Relaxed structures: Ba2CaTeO6

Hydrostatic pressure was applied to Ba2CaTeO6. The atoms and the lattice relaxed at each pressure.

Ba2CaTeO6 (Fm-3m), relaxed in PBEsol (VASP):
{"group": "Fm-3m", "cell": {"a": 8.397}, "sites": [["Ba", "8c", 0.25, 0.25, 0.25], ["Ca", "4a", 0, 0, 0], ["O", "24e", 0, 0, 0.2691], ["Te", "4b", 0, 0, 0.5]]}

Ba2CaTeO6 (Fm-3m), at 3 GPa, relaxed in PBEsol (VASP):
{"group": "Fm-3m", "cell": {"a": 8.329}, "sites": [["Ba", "8c", 0.25, 0.25, 0.25], ["Ca", "4a", 0, 0, 0], ["O", "24e", 0, 0, 0.2683], ["Te", "4b", 0, 0, 0.5]]}

Ba2CaTeO6 (Fm-3m), at 6 GPa, relaxed in PBEsol (VASP):
{"group": "Fm-3m", "cell": {"a": 8.268}, "sites": [["Ba", "8c", 0.25, 0.25, 0.25], ["Ca", "4a", 0, 0, 0], ["O", "24e", 0, 0, 0.2676], ["Te", "4b", 0, 0, 0.5]]}

Ba2CaTeO6 (Fm-3m), at 12 GPa, relaxed in PBEsol (VASP):
{"group": "Fm-3m", "cell": {"a": 8.164}, "sites": [["Ba", "8c", 0.25, 0.25, 0.25], ["Ca", "4a", 0, 0, 0], ["O", "24e", 0, 0, 0.2664], ["Te", "4b", 0, 0, 0.5]]}
